Relaxed structures: ZrO2

Hydrostatic pressure was applied to ZrO2. The atoms and the lattice relaxed at each pressure.

ZrO2 (Fm-3m), at 3 GPa, relaxed in PBEsol (VASP):
{"group": "Fm-3m", "cell": {"a": 5.048}, "sites": [["O", "8c", 0.25, 0.25, 0.25], ["Zr", "4a", 0, 0, 0]]}

ZrO2 (Fm-3m), at 6 GPa, relaxed in PBEsol (VASP):
{"group": "Fm-3m", "cell": {"a": 5.029}, "sites": [["O", "8c", 0.25, 0.25, 0.25], ["Zr", "4a", 0, 0, 0]]}

ZrO2 (Fm-3m), at 9 GPa, relaxed in PBEsol (VASP):
{"group": "Fm-3m", "cell": {"a": 5.012}, "sites": [["O", "8c", 0.25, 0.25, 0.25], ["Zr", "4a", 0, 0, 0]]}

ZrO2 (Fm-3m), at 12 GPa, relaxed in PBEsol (VASP):
{"group": "Fm-3m", "cell": {"a": 4.995}, "sites": [["O", "8c", 0.25, 0.25, 0.25], ["Zr", "4a", 0, 0, 0]]}
